Computed properties of Pd3PtAu2In6 (Immm)

Pd3PtAu2In6 was built from PdNiIn2 (Fm-3m) by replacing Ni by Pt, then replacing 66.7% of the Pt by Au in an ordered pattern.

How was it computed?
PBEsol: plane-wave DFT, gave the structure
PET-OMat-S: machine-learned potential, relaxed for itself

Computing times, on virtual CPUs of a shared Intel Xeon server
Method | k-points | One run
PBEsol | 7×7×7 | 2.6 min on 2 CPUs
r2SCAN | 7×7×7 | 2.6 min on 2 CPUs
PET-OMat-S | n/a | under 1 s on 1 CPU
One run is the wall time to compute the 12-atom cell from scratch, at fixed geometry with those k-points, plus any analysis of its bands, orbitals and charges, which differs between methods.

PBEsol: This metal's shear constants change too much with the k-mesh or smearing to give. The density of states is a broadened average over interpolated bands, and can be 20% or more from the value at the Fermi level itself.

Where are the atoms?
The crystal is orthorhombic (Immm). Its primitive cell in POSCAR format:
Pd3PtAu2In6
1.0
0 3.2869 3.2869
6.6186 0 0
3.3093 6.5922 -3.3054
Au Pt Pd In
2 1 3 6
Direct
0.0009 0.0009 0.9982
0.3325 0.3325 0.3351
0.6667 0.6667 0.6667
0.9927 0.4927 0.0145
0.3406 0.8406 0.3188
0.6667 0.1667 0.6667
0.5034 0.2582 0.9931
0.8299 0.5846 0.3402
0.1667 0.9078 0.6667
0.5034 0.7487 0.9931
0.8299 0.0752 0.3402
0.1667 0.4255 0.6667

What does the calculation predict?
Method | Formation energy (eV/atom) | Volume per atom (Å³) | Bulk modulus (GPa) | Density of states within 0.4 eV of E_F (states/eV per atom)
PBEsol | −0.366 | 17.94 | n/a | 0.29
PET-OMat-S | −0.348 | 18.98 | 98 | n/a

It has no band gap in PBEsol.

What is known of its stability?
At 0 K, PBEsol finds a vibration that is very soft or unstable. Its PBEsol energy of mixing from PdPtIn2 and PdAuIn2 in the Fm-3m structure is −5 meV/atom.